Relaxed structures: MoTe2

One point defect at a time was put into MoTe2: Mo vacancy (site 2 of 3); Mo-on-Te antisite (site 2 of 4). The perfect cell has 48 atoms. Its lattice was held, and the atoms relaxed.

A neutral Mo vacancy (site 2 of 3) in MoTe2 (P-6m2), 48-atom cell, relaxed in r2SCAN+rVV10:
{"group": "P-6m2", "cell": {"a": 7.093, "c": 28.722}, "sites": [["Mo", "1a", 0, 0, 0], ["Mo", "2g", 0, 0, 0.2533], ["Mo", "3j", 0, 0.5, 0], ["Mo", "3k", 0.1586, 0.3173, 0.5], ["Mo", "6n", 0.0004, 0.5002, 0.2531], ["Te", "2g", 0, 0, 0.4349], ["Te", "2h", "1/3", "2/3", 0.1908], ["Te", "2h", "1/3", "2/3", 0.3155], ["Te", "2i", "2/3", "1/3", 0.0624], ["Te", "6n", 0.1667, 0.3333, 0.0624], ["Te", "6n", 0.3329, 0.1665, 0.1909], ["Te", "6n", 0.3343, 0.1671, 0.3156], ["Te", "6n", 0.5029, 0.0057, 0.4399]]}

A neutral Mo vacancy (site 2 of 3) in MoTe2 (P-6m2), 48-atom cell, relaxed in rVV10:
{"group": "P-6m2", "cell": {"a": 7.211, "c": 28.618}, "sites": [["Mo", "1a", 0, 0, 0], ["Mo", "2g", 0, 0, 0.2522], ["Mo", "3j", 0, 0.5, 0], ["Mo", "3k", 0.1608, 0.3215, 0.5], ["Mo", "6n", 0.0006, 0.5003, 0.2522], ["Te", "2g", 0, 0, 0.4343], ["Te", "2h", "1/3", "2/3", 0.1885], ["Te", "2h", "1/3", "2/3", 0.316], ["Te", "2i", "2/3", "1/3", 0.0636], ["Te", "6n", 0.1667, 0.3333, 0.0636], ["Te", "6n", 0.3334, 0.1667, 0.1886], ["Te", "6n", 0.3335, 0.1668, 0.3159], ["Te", "6n", 0.5027, 0.0053, 0.438]]}

A neutral Mo-on-Te antisite (site 2 of 4) in MoTe2 (P-6m2), 48-atom cell, spin-polarized, relaxed in r2SCAN+rVV10:
{"group": "P3m1", "cell": {"a": 7.093, "c": 28.722}, "sites": [["Mo", "1a", 0, 0, 0.0569], ["Mo", "1a", 0, 0, 0.499], ["Mo", "1b", "1/3", "2/3", 0.0052], ["Mo", "1b", "1/3", "2/3", 0.2486], ["Mo", "1b", "1/3", "2/3", 0.7483], ["Mo", "3d", 0.3155, 0.1577, 0.0052], ["Mo", "3d", 0.3333, 0.1666, 0.7485], ["Mo", "3d", 0.3333, 0.1666, 0.2494], ["Mo", "3d", 0.5, 0, 0.4989], ["Te", "1a", 0, 0, 0.9367], ["Te", "1b", "1/3", "2/3", 0.4365], ["Te", "1b", "1/3", "2/3", 0.5614], ["Te", "1c", "2/3", "1/3", 0.1873], ["Te", "1c", "2/3", "1/3", 0.312], ["Te", "1c", "2/3", "1/3", 0.6861], ["Te", "1c", "2/3", "1/3", 0.811], ["Te", "3d", 0.0026, 0.5013, 0.9414], ["Te", "3d", 0.1651, 0.3303, 0.1867], ["Te", "3d", 0.1666, 0.3331, 0.686], ["Te", "3d", 0.1669, 0.3338, 0.8109], ["Te", "3d", 0.1673, 0.3346, 0.3117], ["Te", "3d", 0.3332, 0.1666, 0.4365], ["Te", "3d", 0.3334, 0.1667, 0.5614], ["Te", "3d", 0.5005, 0.0011, 0.067]]}

A neutral Mo-on-Te antisite (site 2 of 4) in MoTe2 (P-6m2), 48-atom cell, spin-polarized, relaxed in rVV10:
{"group": "P3m1", "cell": {"a": 7.211, "c": 28.618}, "sites": [["Mo", "1a", 0, 0, 0.0581], ["Mo", "1a", 0, 0, 0.4991], ["Mo", "1b", "1/3", "2/3", 0.0046], ["Mo", "1b", "1/3", "2/3", 0.2485], ["Mo", "1b", "1/3", "2/3", 0.7486], ["Mo", "3d", 0.3129, 0.1564, 0.0048], ["Mo", "3d", 0.3332, 0.1666, 0.2494], ["Mo", "3d", 0.3332, 0.1666, 0.7489], ["Mo", "3d", 0.5, 0, 0.4991], ["Te", "1a", 0, 0, 0.9345], ["Te", "1b", "1/3", "2/3", 0.4354], ["Te", "1b", "1/3", "2/3", 0.5628], ["Te", "1c", "2/3", "1/3", 0.1862], ["Te", "1c", "2/3", "1/3", 0.3133], ["Te", "1c", "2/3", "1/3", 0.6852], ["Te", "1c", "2/3", "1/3", 0.8127], ["Te", "3d", 0.0021, 0.501, 0.9399], ["Te", "3d", 0.1649, 0.3299, 0.1854], ["Te", "3d", 0.1665, 0.333, 0.6851], ["Te", "3d", 0.167, 0.334, 0.8124], ["Te", "3d", 0.1674, 0.3347, 0.3129], ["Te", "3d", 0.3332, 0.1666, 0.4354], ["Te", "3d", 0.3334, 0.1667, 0.5628], ["Te", "3d", 0.5005, 0.0011, 0.0676]]}
